Relaxed structures: CaFeOSe

In CaFeOSe, every Se atom was replaced by S or Te. Each began in the structure of CaFeOSe, and the atoms and the lattice relaxed within its symmetry.

CaFeOSe (P21), spin-polarized, relaxed in PBEsol (VASP):
{"group": "P2_1", "cell": {"a": 3.869, "b": 5.833, "c": 6.685, "beta": 106.77}, "sites": [["Ca", "2a", 0.1657, 0.9975, 0.3311], ["Fe", "2a", 0.4532, 0.8675, 0.9065], ["O", "2a", 0.4268, 0.5512, 0.855], ["Se", "2a", 0.1528, 0.4995, 0.3065]]}

CaFeOSe (P21), spin-polarized, relaxed in r2SCAN (VASP):
{"group": "P2_1", "cell": {"a": 3.908, "b": 5.903, "c": 6.839, "beta": 106.59}, "sites": [["Ca", "2a", 0.1684, 0.4991, 0.3364], ["Fe", "2a", 0.4564, 0.637, 0.9133], ["O", "2a", 0.4255, 0.9523, 0.8515], ["Se", "2a", 0.1541, 0.9959, 0.3075]]}

CaFeOS (Cmc21), spin-polarized, relaxed in HSE06 (VASP):
{"group": "Cmc2_1", "cell": {"a": 3.775, "b": 13.177, "c": 5.773}, "sites": [["Ca", "4a", 0, 0.1693, 0.5104], ["Fe", "4a", 0, 0.4459, 0.6182], ["O", "4a", 0, 0.4288, 0.9514], ["S", "4a", 0, 0.1629, 0.0043]]}

CaFeOS (started in Cmc21), spin-polarized, relaxed in PBEsol (VASP):
{"group": "P2_1", "cell": {"a": 3.742, "b": 5.681, "c": 6.552, "beta": 106.55}, "sites": [["Ca", "2a", 0.1668, 0.4852, 0.333], ["Fe", "2a", 0.4402, 0.3861, 0.8799], ["O", "2a", 0.4321, 0.0561, 0.8657], ["S", "2a", 0.1598, 0.9884, 0.3205]]}

CaFeOS (started in Cmc21), spin-polarized, relaxed in r2SCAN (VASP):
{"group": "P2_1", "cell": {"a": 3.781, "b": 5.738, "c": 6.752, "beta": 106.25}, "sites": [["Ca", "2a", 0.1699, 0.4894, 0.3398], ["Fe", "2a", 0.446, 0.381, 0.8917], ["O", "2a", 0.4293, 0.0508, 0.8589], ["S", "2a", 0.1605, 0.9946, 0.3213]]}

CaFeOTe (started in Cmcm), spin-polarized, relaxed in PBEsol (VASP):
{"group": "P2_1/m", "cell": {"a": 4.023, "b": 6.033, "c": 6.695, "beta": 107.48}, "sites": [["Ca", "2e", 0.1717, 0.75, 0.3434], ["Fe", "2b", 0.5, 0, 0], ["O", "2e", 0.4116, 0.25, 0.8233], ["Te", "2e", 0.125, 0.25, 0.2494]]}

CaFeOTe (started in Cmcm), spin-polarized, relaxed in r2SCAN (VASP):
{"group": "P2_1/m", "cell": {"a": 4.09, "b": 6.147, "c": 6.836, "beta": 107.4}, "sites": [["Ca", "2e", 0.1702, 0.75, 0.3403], ["Fe", "2b", 0.5, 0, 0], ["O", "2e", 0.4137, 0.25, 0.8276], ["Te", "2e", 0.1302, 0.25, 0.2598]]}

CaFeOS (P21), held on the lattice of CaFeOSe, spin-polarized, relaxed in HSE06 (VASP):
{"group": "P2_1", "cell": {"a": 3.897, "b": 5.946, "c": 6.933, "beta": 106.32}, "sites": [["Ca", "2a", 0.1667, 0.4921, 0.3334], ["Fe", "2a", 0.4463, 0.3797, 0.8924], ["O", "2a", 0.4302, 0.0523, 0.8606], ["S", "2a", 0.162, 0.9916, 0.3241]]}

CaFeOS (P21), held on the lattice of CaFeOSe, spin-polarized, relaxed in PBEsol (VASP):
{"group": "P2_1", "cell": {"a": 3.869, "b": 5.833, "c": 6.685, "beta": 106.78}, "sites": [["Ca", "2a", 0.1641, 0.4884, 0.3283], ["Fe", "2a", 0.4416, 0.3836, 0.8829], ["O", "2a", 0.4336, 0.0584, 0.8681], ["S", "2a", 0.1587, 0.9853, 0.3183]]}

CaFeOS (P21), held on the lattice of CaFeOSe, spin-polarized, relaxed in r2SCAN (VASP):
{"group": "P2_1", "cell": {"a": 3.907, "b": 5.905, "c": 6.838, "beta": 106.58}, "sites": [["Ca", "2a", 0.1669, 0.4913, 0.334], ["Fe", "2a", 0.4461, 0.3793, 0.8923], ["O", "2a", 0.4313, 0.0545, 0.8626], ["S", "2a", 0.1603, 0.9906, 0.3208]]}
